Relaxed structures: Hf2NbCr2C5

One point defect at a time was put into Hf2NbCr2C5: Nb vacancy; Nb-on-Hf antisite (site 1 of 2). The perfect cell has 40 atoms. Its lattice was held, and the atoms relaxed.

Hf2NbCr2C5 (R3m), spin-polarized, relaxed in PBEsol:
{"group": "R3m", "cell": {"a": 3.135, "c": 36.623}, "sites": [["C", "3a", 0, 0, 0.2007], ["C", "3a", 0, 0, 0.4024], ["C", "3a", 0, 0, 0.5916], ["C", "3a", 0, 0, 0.8097], ["C", "3a", 0, 0, 0.9947], ["Cr", "3a", 0, 0, 0.5065], ["Cr", "3a", 0, 0, 0.8964], ["Hf", "3a", 0, 0, 0.1066], ["Hf", "3a", 0, 0, 0.6991], ["Nb", "3a", 0, 0, 0.2924]]}

A neutral Nb vacancy in Hf2NbCr2C5 (R3m), 40-atom cell, spin-polarized, relaxed in PBEsol:
{"group": "R3m", "cell": {"a": 6.269, "c": 36.623}, "sites": [["C", "3a", 0, 0, 0.0977], ["C", "3a", 0, 0, 0.2983], ["C", "3a", 0, 0, 0.5058], ["C", "3a", 0, 0, 0.6896], ["C", "3a", 0, 0, 0.9087], ["C", "9b", 0.0005, 0.5003, 0.0977], ["C", "9b", 0.0005, 0.5003, 0.299], ["C", "9b", 0.0013, 0.5006, 0.9077], ["C", "9b", 0.0108, 0.5054, 0.5049], ["C", "9b", 0.1687, 0.3374, 0.0239], ["Cr", "3a", 0, 0, 0.6115], ["Cr", "3a", 0, 0, 0.9876], ["Cr", "9b", 0.0259, 0.513, 0.9953], ["Cr", "9b", 0.1822, 0.3644, 0.9341], ["Hf", "3a", 0, 0, 0.3964], ["Hf", "3a", 0, 0, 0.8005], ["Hf", "9b", 0.0038, 0.5019, 0.8027], ["Hf", "9b", 0.1669, 0.3339, 0.7268], ["Nb", "9b", 0.1683, 0.3367, 0.54]]}

A neutral Nb-on-Hf antisite (site 1 of 2) in Hf2NbCr2C5 (R3m), 40-atom cell, spin-polarized, relaxed in PBEsol (doubtful):
{"group": "R3m", "cell": {"a": 6.269, "c": 36.623}, "sites": [["C", "3a", 0, 0, 0.0972], ["C", "3a", 0, 0, 0.2975], ["C", "3a", 0, 0, 0.5051], ["C", "3a", 0, 0, 0.6898], ["C", "3a", 0, 0, 0.9085], ["C", "9b", 0.0006, 0.5003, 0.505], ["C", "9b", 0.002, 0.501, 0.3003], ["C", "9b", 0.0032, 0.5016, 0.0969], ["C", "9b", 0.1674, 0.3347, 0.2416], ["C", "9b", 0.1695, 0.3389, 0.024], ["Cr", "3a", 0, 0, 0.6101], ["Cr", "3a", 0, 0, 0.9911], ["Cr", "9b", 0.0322, 0.5161, 0.9951], ["Cr", "9b", 0.1677, 0.3355, 0.9359], ["Hf", "3a", 0, 0, 0.8003], ["Hf", "9b", 0.0003, 0.5001, 0.8007], ["Hf", "9b", 0.0003, 0.5002, 0.3927], ["Nb", "3a", 0, 0, 0.2066], ["Nb", "3a", 0, 0, 0.3949], ["Nb", "9b", 0.0015, 0.5007, 0.2074]]}
